Relaxed structures: GaBP2

In GaBP2, every Ga atom was replaced by Al or Sb. Each began in the structure of GaBP2, and the atoms and the lattice relaxed within its symmetry.

GaBP2 (P3m1), relaxed in SOGGA11 (VASP):
{"group": "P3m1", "cell": {"a": 3.481, "c": 11.907}, "sites": [["B", "1a", 0, 0, 0.2362], ["B", "1c", "2/3", "1/3", 0.0182], ["Ga", "1a", 0, 0, 0.7707], ["Ga", "1c", "2/3", "1/3", 0.4881], ["P", "1a", 0, 0, 0.4011], ["P", "1a", 0, 0, 0.9681], ["P", "1c", "2/3", "1/3", 0.1847], ["P", "1c", "2/3", "1/3", 0.683]]}

GaBP2 (P3m1), relaxed in optB88-vdW (VASP):
{"group": "P3m1", "cell": {"a": 3.53, "c": 11.917}, "sites": [["B", "1a", 0, 0, 0.2391], ["B", "1c", "2/3", "1/3", 0.0173], ["Ga", "1a", 0, 0, 0.7662], ["Ga", "1c", "2/3", "1/3", 0.4881], ["P", "1a", 0, 0, 0.4054], ["P", "1a", 0, 0, 0.9647], ["P", "1c", "2/3", "1/3", 0.1854], ["P", "1c", "2/3", "1/3", 0.6838]]}

GaBP2 (P3m1), relaxed in SCAN (VASP):
{"group": "P3m1", "cell": {"a": 3.502, "c": 11.811}, "sites": [["B", "1a", 0, 0, 0.2392], ["B", "1c", "2/3", "1/3", 0.0166], ["Ga", "1a", 0, 0, 0.7657], ["Ga", "1c", "2/3", "1/3", 0.4889], ["P", "1a", 0, 0, 0.4062], ["P", "1a", 0, 0, 0.9639], ["P", "1c", "2/3", "1/3", 0.1852], ["P", "1c", "2/3", "1/3", 0.6844]]}

GaBP2 (P3m1), relaxed in HSEsol (our DFT code):
{"group": "P3m1", "cell": {"a": 3.482, "c": 11.783}, "sites": [["B", "1a", 0, 0, 0.2383], ["B", "1c", "2/3", "1/3", 0.0168], ["Ga", "1a", 0, 0, 0.7669], ["Ga", "1c", "2/3", "1/3", 0.4885], ["P", "1a", 0, 0, 0.4053], ["P", "1a", 0, 0, 0.9649], ["P", "1c", "2/3", "1/3", 0.1855], ["P", "1c", "2/3", "1/3", 0.6838]]}

GaBP2 (P3m1), relaxed in rev-vdW-DF2 (CP2K):
{"group": "P3m1", "cell": {"a": 3.522, "c": 11.918}, "sites": [["B", "1a", 0, 0, 0.2384], ["B", "1c", "2/3", "1/3", 0.0178], ["Ga", "1a", 0, 0, 0.7676], ["Ga", "1c", "2/3", "1/3", 0.4873], ["P", "1a", 0, 0, 0.4041], ["P", "1a", 0, 0, 0.9657], ["P", "1c", "2/3", "1/3", 0.1853], ["P", "1c", "2/3", "1/3", 0.6837]]}

AlBP2 (P3m1), relaxed in r2SCAN (our DFT code):
{"group": "P3m1", "cell": {"a": 3.511, "c": 11.964}, "sites": [["Al", "1a", 0, 0, 0.7666], ["Al", "1c", "2/3", "1/3", 0.4879], ["B", "1a", 0, 0, 0.2386], ["B", "1c", "2/3", "1/3", 0.0185], ["P", "1a", 0, 0, 0.4044], ["P", "1a", 0, 0, 0.9655], ["P", "1c", "2/3", "1/3", 0.1854], ["P", "1c", "2/3", "1/3", 0.6832]]}

AlBP2 (P3m1), relaxed in PBEsol (our DFT code):
{"group": "P3m1", "cell": {"a": 3.487, "c": 11.961}, "sites": [["Al", "1a", 0, 0, 0.7682], ["Al", "1c", "2/3", "1/3", 0.4879], ["B", "1a", 0, 0, 0.2373], ["B", "1c", "2/3", "1/3", 0.0188], ["P", "1a", 0, 0, 0.4024], ["P", "1a", 0, 0, 0.9671], ["P", "1c", "2/3", "1/3", 0.1854], ["P", "1c", "2/3", "1/3", 0.6828]]}

AlBP2 (P3m1), relaxed in optB88-vdW (VASP):
{"group": "P3m1", "cell": {"a": 3.526, "c": 11.995}, "sites": [["Al", "1a", 0, 0, 0.7665], ["Al", "1c", "2/3", "1/3", 0.4877], ["B", "1a", 0, 0, 0.2387], ["B", "1c", "2/3", "1/3", 0.0186], ["P", "1a", 0, 0, 0.4045], ["P", "1a", 0, 0, 0.9655], ["P", "1c", "2/3", "1/3", 0.1854], ["P", "1c", "2/3", "1/3", 0.6832]]}

AlBP2 (P3m1), relaxed in SCAN (VASP):
{"group": "P3m1", "cell": {"a": 3.501, "c": 11.929}, "sites": [["Al", "1a", 0, 0, 0.7669], ["Al", "1c", "2/3", "1/3", 0.4882], ["B", "1a", 0, 0, 0.2381], ["B", "1c", "2/3", "1/3", 0.0182], ["P", "1a", 0, 0, 0.4044], ["P", "1a", 0, 0, 0.9656], ["P", "1c", "2/3", "1/3", 0.185], ["P", "1c", "2/3", "1/3", 0.6836]]}

AlBP2 (P3m1), relaxed in HSE06 (our DFT code):
{"group": "P3m1", "cell": {"a": 3.498, "c": 11.951}, "sites": [["Al", "1a", 0, 0, 0.7673], ["Al", "1c", "2/3", "1/3", 0.4877], ["B", "1a", 0, 0, 0.2378], ["B", "1c", "2/3", "1/3", 0.0186], ["P", "1a", 0, 0, 0.4035], ["P", "1a", 0, 0, 0.9664], ["P", "1c", "2/3", "1/3", 0.1855], ["P", "1c", "2/3", "1/3", 0.6831]]}

AlBP2 (P3m1), relaxed in rev-vdW-DF2 (CP2K):
{"group": "P3m1", "cell": {"a": 3.519, "c": 11.981}, "sites": [["Al", "1a", 0, 0, 0.7666], ["Al", "1c", "2/3", "1/3", 0.4876], ["B", "1a", 0, 0, 0.2383], ["B", "1c", "2/3", "1/3", 0.0187], ["P", "1a", 0, 0, 0.4042], ["P", "1a", 0, 0, 0.9659], ["P", "1c", "2/3", "1/3", 0.1855], ["P", "1c", "2/3", "1/3", 0.6833]]}

SbBP2 (P3m1), unstable to distortion according to a learned potential, relaxed in r2SCAN (our DFT code):
{"group": "P3m1", "cell": {"a": 3.424, "c": 15.529}, "sites": [["B", "1a", 0, 0, 0.2227], ["B", "1c", "2/3", "1/3", 0.0502], ["P", "1a", 0, 0, 0.0148], ["P", "1a", 0, 0, 0.3499], ["P", "1c", "2/3", "1/3", 0.1825], ["P", "1c", "2/3", "1/3", 0.6899], ["Sb", "1a", 0, 0, 0.7881], ["Sb", "1c", "2/3", "1/3", 0.4519]]}

SbBP2 (P3m1), unstable to distortion according to a learned potential, relaxed in PBEsol (our DFT code):
{"group": "P3m1", "cell": {"a": 3.345, "c": 14.748}, "sites": [["B", "1a", 0, 0, 0.2232], ["B", "1c", "2/3", "1/3", 0.0431], ["P", "1a", 0, 0, 0.0052], ["P", "1a", 0, 0, 0.3555], ["P", "1c", "2/3", "1/3", 0.1808], ["P", "1c", "2/3", "1/3", 0.6786], ["Sb", "1a", 0, 0, 0.7893], ["Sb", "1c", "2/3", "1/3", 0.4744]]}

SbBP2 (P3m1), unstable to distortion according to a learned potential, relaxed in optB88-vdW (VASP):
{"group": "P3m1", "cell": {"a": 3.419, "c": 15.143}, "sites": [["B", "1a", 0, 0, 0.2232], ["B", "1c", "2/3", "1/3", 0.0459], ["P", "1a", 0, 0, 0.0085], ["P", "1a", 0, 0, 0.3536], ["P", "1c", "2/3", "1/3", 0.1816], ["P", "1c", "2/3", "1/3", 0.6833], ["Sb", "1a", 0, 0, 0.7895], ["Sb", "1c", "2/3", "1/3", 0.4643]]}

SbBP2 (P3m1), unstable to distortion according to a learned potential, relaxed in SCAN (VASP):
{"group": "P3m1", "cell": {"a": 3.391, "c": 14.919}, "sites": [["B", "1a", 0, 0, 0.2224], ["B", "1c", "2/3", "1/3", 0.0442], ["P", "1a", 0, 0, 0.0069], ["P", "1a", 0, 0, 0.3541], ["P", "1c", "2/3", "1/3", 0.1807], ["P", "1c", "2/3", "1/3", 0.6856], ["Sb", "1a", 0, 0, 0.7911], ["Sb", "1c", "2/3", "1/3", 0.4651]]}

SbBP2 (P3m1), unstable to distortion according to a learned potential, relaxed in HSE06 (our DFT code):
{"group": "P3m1", "cell": {"a": 3.41, "c": 15.568}, "sites": [["B", "1a", 0, 0, 0.2221], ["B", "1c", "2/3", "1/3", 0.051], ["P", "1a", 0, 0, 0.0163], ["P", "1a", 0, 0, 0.3489], ["P", "1c", "2/3", "1/3", 0.1827], ["P", "1c", "2/3", "1/3", 0.6908], ["Sb", "1a", 0, 0, 0.7883], ["Sb", "1c", "2/3", "1/3", 0.4498]]}

SbBP2 (P3m1), unstable to distortion according to a learned potential, relaxed in HSEsol (our DFT code):
{"group": "P3m1", "cell": {"a": 3.385, "c": 14.92}, "sites": [["B", "1a", 0, 0, 0.2231], ["B", "1c", "2/3", "1/3", 0.0456], ["P", "1a", 0, 0, 0.0091], ["P", "1a", 0, 0, 0.3547], ["P", "1c", "2/3", "1/3", 0.182], ["P", "1c", "2/3", "1/3", 0.6863], ["Sb", "1a", 0, 0, 0.7887], ["Sb", "1c", "2/3", "1/3", 0.4606]]}

SbBP2 (P3m1), unstable to distortion according to a learned potential, relaxed in rev-vdW-DF2 (CP2K):
{"group": "P3m1", "cell": {"a": 3.422, "c": 15.049}, "sites": [["B", "1a", 0, 0, 0.223], ["B", "1c", "2/3", "1/3", 0.0455], ["P", "1a", 0, 0, 0.0077], ["P", "1a", 0, 0, 0.3539], ["P", "1c", "2/3", "1/3", 0.1815], ["P", "1c", "2/3", "1/3", 0.6823], ["Sb", "1a", 0, 0, 0.7903], ["Sb", "1c", "2/3", "1/3", 0.466]]}

AlBP2 (P3m1), held on the lattice of GaBP2, relaxed in r2SCAN (our DFT code):
{"group": "P3m1", "cell": {"a": 3.51, "c": 11.843}, "sites": [["Al", "1a", 0, 0, 0.7664], ["Al", "1c", "2/3", "1/3", 0.488], ["B", "1a", 0, 0, 0.2384], ["B", "1c", "2/3", "1/3", 0.0179], ["P", "1a", 0, 0, 0.4048], ["P", "1a", 0, 0, 0.9654], ["P", "1c", "2/3", "1/3", 0.1855], ["P", "1c", "2/3", "1/3", 0.6835]]}

AlBP2 (P3m1), held on the lattice of GaBP2, relaxed in PBEsol (our DFT code):
{"group": "P3m1", "cell": {"a": 3.489, "c": 11.815}, "sites": [["Al", "1a", 0, 0, 0.768], ["Al", "1c", "2/3", "1/3", 0.488], ["B", "1a", 0, 0, 0.2371], ["B", "1c", "2/3", "1/3", 0.018], ["P", "1a", 0, 0, 0.403], ["P", "1a", 0, 0, 0.967], ["P", "1c", "2/3", "1/3", 0.1855], ["P", "1c", "2/3", "1/3", 0.6833]]}

AlBP2 (P3m1), held on the lattice of GaBP2, relaxed in optB88-vdW (VASP):
{"group": "P3m1", "cell": {"a": 3.53, "c": 11.916}, "sites": [["Al", "1a", 0, 0, 0.7662], ["Al", "1c", "2/3", "1/3", 0.4878], ["B", "1a", 0, 0, 0.2386], ["B", "1c", "2/3", "1/3", 0.0182], ["P", "1a", 0, 0, 0.4049], ["P", "1a", 0, 0, 0.9654], ["P", "1c", "2/3", "1/3", 0.1855], ["P", "1c", "2/3", "1/3", 0.6835]]}

AlBP2 (P3m1), held on the lattice of GaBP2, relaxed in SCAN (VASP):
{"group": "P3m1", "cell": {"a": 3.502, "c": 11.811}, "sites": [["Al", "1a", 0, 0, 0.7667], ["Al", "1c", "2/3", "1/3", 0.4884], ["B", "1a", 0, 0, 0.238], ["B", "1c", "2/3", "1/3", 0.0175], ["P", "1a", 0, 0, 0.4049], ["P", "1a", 0, 0, 0.9654], ["P", "1c", "2/3", "1/3", 0.185], ["P", "1c", "2/3", "1/3", 0.6841]]}

AlBP2 (P3m1), held on the lattice of GaBP2, relaxed in HSE06 (our DFT code):
{"group": "P3m1", "cell": {"a": 3.505, "c": 11.851}, "sites": [["Al", "1a", 0, 0, 0.767], ["Al", "1c", "2/3", "1/3", 0.4877], ["B", "1a", 0, 0, 0.2377], ["B", "1c", "2/3", "1/3", 0.0181], ["P", "1a", 0, 0, 0.4041], ["P", "1a", 0, 0, 0.9663], ["P", "1c", "2/3", "1/3", 0.1856], ["P", "1c", "2/3", "1/3", 0.6835]]}

AlBP2 (P3m1), held on the lattice of GaBP2, relaxed in rev-vdW-DF2 (CP2K):
{"group": "P3m1", "cell": {"a": 3.522, "c": 11.919}, "sites": [["Al", "1a", 0, 0, 0.7665], ["Al", "1c", "2/3", "1/3", 0.4876], ["B", "1a", 0, 0, 0.2383], ["B", "1c", "2/3", "1/3", 0.0183], ["P", "1a", 0, 0, 0.4045], ["P", "1a", 0, 0, 0.9658], ["P", "1c", "2/3", "1/3", 0.1855], ["P", "1c", "2/3", "1/3", 0.6835]]}
